Relaxed structures: WMoS4

In WMoS4, every Mo atom was replaced by Ti, Nb, Hf or Ta. Each began in the structure of WMoS4, and the atoms and the lattice relaxed within its symmetry.

WMoS4 (P-6m2), relaxed in rev-vdW-DF2 (VASP):
{"group": "P-6m2", "cell": {"a": 3.169, "c": 12.361}, "sites": [["Mo", "1a", 0, 0, 0], ["S", "2g", 0, 0, 0.3723], ["S", "2i", "2/3", "1/3", 0.1269], ["W", "1f", "2/3", "1/3", 0.5]]}

WMoS4 (P-6m2), relaxed in LDA (GPAW):
{"group": "P-6m2", "cell": {"a": 3.121, "c": 12.092}, "sites": [["Mo", "1a", 0, 0, 0], ["S", "2g", 0, 0, 0.3709], ["S", "2i", "2/3", "1/3", 0.1283], ["W", "1f", "2/3", "1/3", 0.5]]}

WTiS4 (P-6m2), relaxed in LDA (GPAW):
{"group": "P-6m2", "cell": {"a": 3.184, "c": 11.836}, "sites": [["S", "2g", 0, 0, 0.3702], ["S", "2i", "2/3", "1/3", 0.128], ["Ti", "1a", 0, 0, 0], ["W", "1f", "2/3", "1/3", 0.5]]}

WTiS4 (P-6m2), relaxed in r2SCAN+D3(BJ) (VASP):
{"group": "P-6m2", "cell": {"a": 3.24, "c": 12.183}, "sites": [["S", "2g", 0, 0, 0.374], ["S", "2i", "2/3", "1/3", 0.1244], ["Ti", "1a", 0, 0, 0], ["W", "1f", "2/3", "1/3", 0.5]]}

WNbS4 (P-6m2), relaxed in rev-vdW-DF2 (VASP):
{"group": "P-6m2", "cell": {"a": 3.244, "c": 12.231}, "sites": [["Nb", "1a", 0, 0, 0], ["S", "2g", 0, 0, 0.3733], ["S", "2i", "2/3", "1/3", 0.1303], ["W", "1f", "2/3", "1/3", 0.5]]}

WNbS4 (P-6m2), relaxed in LDA (GPAW):
{"group": "P-6m2", "cell": {"a": 3.195, "c": 11.941}, "sites": [["Nb", "1a", 0, 0, 0], ["S", "2g", 0, 0, 0.3717], ["S", "2i", "2/3", "1/3", 0.1321], ["W", "1f", "2/3", "1/3", 0.5]]}

WHfS4 (P-6m2), relaxed in rev-vdW-DF2 (VASP):
{"group": "P-6m2", "cell": {"a": 3.336, "c": 12.284}, "sites": [["Hf", "1a", 0, 0, 0], ["S", "2g", 0, 0, 0.3762], ["S", "2i", "2/3", "1/3", 0.1315], ["W", "1f", "2/3", "1/3", 0.5]]}

WHfS4 (P-6m2), relaxed in LDA (GPAW):
{"group": "P-6m2", "cell": {"a": 3.284, "c": 12.006}, "sites": [["Hf", "1a", 0, 0, 0], ["S", "2g", 0, 0, 0.3749], ["S", "2i", "2/3", "1/3", 0.1337], ["W", "1f", "2/3", "1/3", 0.5]]}

WTaS4 (P-6m2), relaxed in rev-vdW-DF2 (VASP):
{"group": "P-6m2", "cell": {"a": 3.245, "c": 12.272}, "sites": [["S", "2g", 0, 0, 0.3737], ["S", "2i", "2/3", "1/3", 0.1298], ["Ta", "1a", 0, 0, 0], ["W", "1f", "2/3", "1/3", 0.5]]}

WTaS4 (P-6m2), relaxed in LDA (GPAW):
{"group": "P-6m2", "cell": {"a": 3.196, "c": 11.984}, "sites": [["S", "2g", 0, 0, 0.3722], ["S", "2i", "2/3", "1/3", 0.1316], ["Ta", "1a", 0, 0, 0], ["W", "1f", "2/3", "1/3", 0.5]]}

WHfS4 (P-6m2), held on the lattice of WMoS4, relaxed in rev-vdW-DF2 (VASP):
{"group": "P-6m2", "cell": {"a": 3.169, "c": 12.363}, "sites": [["Hf", "1a", 0, 0, 0], ["S", "2g", 0, 0, 0.3726], ["S", "2i", "2/3", "1/3", 0.1348], ["W", "1f", "2/3", "1/3", 0.5]]}

WHfS4 (P-6m2), held on the lattice of WMoS4, relaxed in LDA (GPAW):
{"group": "P-6m2", "cell": {"a": 3.122, "c": 12.095}, "sites": [["Hf", "1a", 0, 0, 0], ["S", "2g", 0, 0, 0.3712], ["S", "2i", "2/3", "1/3", 0.1374], ["W", "1f", "2/3", "1/3", 0.5]]}
